Trigonal CdSnO3 from first principles

CdSnO3 was modelled from HgSnO3 (R32; itself made from Ga2O3 by substitution) by replacing Hg by Cd.

The geometry is from PBEsol (VASP, 520 eV cutoff) under symmetry constraints. Single-point runs followed with r2SCAN (VASP) and PBE (GPAW). Values from the machine-learned potential MACE-MPA-0 follow a separate relaxation.

Computing times, on virtual CPUs of a shared server
Method | k-points | One run
PBEsol (VASP) | 7×7×7 | not given
PBE (GPAW) | 7×7×7 | 4.8 min on 2 CPUs
r2SCAN (VASP) | 7×7×7 | not given
MACE-MPA-0 | n/a | under 1 s on 1 CPU
One run is the wall time to compute the 10-atom cell from scratch, at fixed geometry with those k-points, plus any analysis of its bands, orbitals and charges, which differs between methods.

Property | Method and value
Band gap (eV) | PBEsol gives 0.44, r2SCAN gives 1.05, PBE gives 0.56
Formation energy (eV/atom) | PBEsol gives −1.481, MACE-MPA-0 gives −1.548
Volume per atom (Å³) | PBEsol gives 12.96, MACE-MPA-0 gives 13.37
Bulk modulus (GPa) | MACE-MPA-0 gives 138
Harmonic-mean electron mass (m_e) | PBEsol gives 0.148

In PBEsol the gap is indirect; the valence edge is mainly O p; the conduction edge is mainly Sn s, O s and Cd s.

A sample of this composition has been made, with a cell that fits Pnma (quoted by Lebedev, 2009).

At 0 K, MACE-MPA-0 finds no imaginary vibration in a supercell of 80 atoms.

The crystal is trigonal (R32). Its primitive cell in extended XYZ format, in Å:
10
Lattice="2.7905 1.6111 4.8061 -2.7905 1.6111 4.8061 0 -3.2222 4.8061" pbc="T T T"
O -1.863 0.005 4.806
O 0.936 1.611 4.806
O 0.927 -1.616 4.806
O -0.758 1.314 7.209
O -0.758 -1.314 7.209
O 1.517 0 7.209
Sn 0 0 5.71
Sn 0 0 8.709
Cd 0 0 1.624
Cd 0 0 12.794

Cd has 6 O at 2.20 to 2.47 Å; Sn has 6 O at 2.07 to 2.13 Å.